Relaxed structures: Ca8As5P

In Ca8As5P, one As atom in 10 (site 1 of 2) was replaced by Si or Ge. All runs used one cell of 28 atoms, in which the atoms and the lattice relaxed.

Ca8As5P (I-4), relaxed in HSE06:
{"group": "I-4", "cell": {"a": 8.891, "c": 8.937}, "sites": [["As", "2a", 0, 0, 0], ["As", "8g", 0.1238, 0.2511, 0.3736], ["Ca", "8g", 0.0682, 0.1854, 0.6954], ["Ca", "8g", 0.0707, 0.3225, 0.052], ["P", "2d", 0, 0.5, 0.75]]}

Ca8As5P (I-4), relaxed in HISS:
{"group": "I-4", "cell": {"a": 8.89, "c": 8.94}, "sites": [["As", "2a", 0, 0, 0], ["As", "8g", 0.1238, 0.2513, 0.3735], ["Ca", "8g", 0.0678, 0.1858, 0.6953], ["Ca", "8g", 0.0706, 0.3227, 0.052], ["P", "2d", 0, 0.5, 0.75]]}

Si substituting for As (site 1 of 2) in Ca8As5P (I-4), 1 in 10, relaxed in r2SCAN:
{"group": "P-4", "cell": {"a": 8.928, "c": 8.86}, "sites": [["As", "1d", 0.5, 0.5, 0.5], ["As", "4h", 0.1215, 0.2476, 0.3617], ["As", "4h", 0.2452, 0.6383, 0.1197], ["Ca", "4h", 0.0701, 0.1888, 0.683], ["Ca", "4h", 0.0764, 0.3337, 0.0462], ["Ca", "4h", 0.178, 0.5668, 0.4403], ["Ca", "4h", 0.3106, 0.5676, 0.7997], ["P", "2g", 0, 0.5, 0.7374], ["Si", "1a", 0, 0, 0]]}

Si substituting for As (site 1 of 2) in Ca8As5P (I-4), 1 in 10, relaxed in PBEsol:
{"group": "P-4", "cell": {"a": 8.825, "c": 8.766}, "sites": [["As", "1d", 0.5, 0.5, 0.5], ["As", "4h", 0.1215, 0.2478, 0.3623], ["As", "4h", 0.2456, 0.6369, 0.1211], ["Ca", "4h", 0.0708, 0.1878, 0.6845], ["Ca", "4h", 0.0758, 0.3332, 0.0456], ["Ca", "4h", 0.1775, 0.5674, 0.4421], ["Ca", "4h", 0.312, 0.5686, 0.8004], ["P", "2g", 0, 0.5, 0.7387], ["Si", "1a", 0, 0, 0]]}

Si substituting for As (site 1 of 2) in Ca8As5P (I-4), 1 in 10, relaxed in HSE06:
{"group": "P-4", "cell": {"a": 8.96, "c": 8.876}, "sites": [["As", "1d", 0.5, 0.5, 0.5], ["As", "4h", 0.1191, 0.2448, 0.3557], ["As", "4h", 0.2444, 0.6408, 0.1185], ["Ca", "4h", 0.071, 0.1919, 0.6779], ["Ca", "4h", 0.0766, 0.3352, 0.0429], ["Ca", "4h", 0.1784, 0.5638, 0.4375], ["Ca", "4h", 0.3089, 0.5679, 0.7991], ["P", "2g", 0, 0.5, 0.7332], ["Si", "1a", 0, 0, 0]]}

Ge substituting for As (site 1 of 2) in Ca8As5P (I-4), 1 in 10, relaxed in r2SCAN:
{"group": "P-4", "cell": {"a": 8.934, "c": 8.863}, "sites": [["As", "1d", 0.5, 0.5, 0.5], ["As", "4h", 0.1214, 0.2473, 0.3607], ["As", "4h", 0.2448, 0.6392, 0.1194], ["Ca", "4h", 0.0703, 0.1896, 0.6815], ["Ca", "4h", 0.077, 0.3349, 0.0459], ["Ca", "4h", 0.1782, 0.5662, 0.4397], ["Ca", "4h", 0.3102, 0.5675, 0.7995], ["Ge", "1a", 0, 0, 0], ["P", "2g", 0, 0.5, 0.7368]]}

Ge substituting for As (site 1 of 2) in Ca8As5P (I-4), 1 in 10, relaxed in PBEsol:
{"group": "P-4", "cell": {"a": 8.833, "c": 8.77}, "sites": [["As", "1d", 0.5, 0.5, 0.5], ["As", "4h", 0.1212, 0.2474, 0.361], ["As", "4h", 0.2452, 0.638, 0.1206], ["Ca", "4h", 0.071, 0.1888, 0.6826], ["Ca", "4h", 0.0766, 0.3348, 0.0451], ["Ca", "4h", 0.1777, 0.5667, 0.4413], ["Ca", "4h", 0.3115, 0.5684, 0.8], ["Ge", "1a", 0, 0, 0], ["P", "2g", 0, 0.5, 0.7379]]}

Ge substituting for As (site 1 of 2) in Ca8As5P (I-4), 1 in 10, relaxed in HSE06:
{"group": "P-4", "cell": {"a": 8.97, "c": 8.879}, "sites": [["As", "1d", 0.5, 0.5, 0.5], ["As", "4h", 0.119, 0.2442, 0.3544], ["As", "4h", 0.244, 0.6417, 0.1181], ["Ca", "4h", 0.0713, 0.1929, 0.6761], ["Ca", "4h", 0.0776, 0.3371, 0.0427], ["Ca", "4h", 0.1786, 0.563, 0.4368], ["Ca", "4h", 0.3086, 0.5677, 0.7988], ["Ge", "1a", 0, 0, 0], ["P", "2g", 0, 0.5, 0.7326]]}

Ge substituting for As (site 1 of 2) in Ca8As5P (I-4), 1 in 10, relaxed in HISS:
{"group": "P-4", "cell": {"a": 8.974, "c": 8.877}, "sites": [["As", "1d", 0.5, 0.5, 0.5], ["As", "4h", 0.1186, 0.2437, 0.3529], ["As", "4h", 0.2436, 0.6433, 0.1172], ["Ca", "4h", 0.0712, 0.1939, 0.6743], ["Ca", "4h", 0.0781, 0.338, 0.0422], ["Ca", "4h", 0.1787, 0.5623, 0.4355], ["Ca", "4h", 0.3076, 0.5675, 0.7983], ["Ge", "1a", 0, 0, 0], ["P", "2g", 0, 0.5, 0.7314]]}
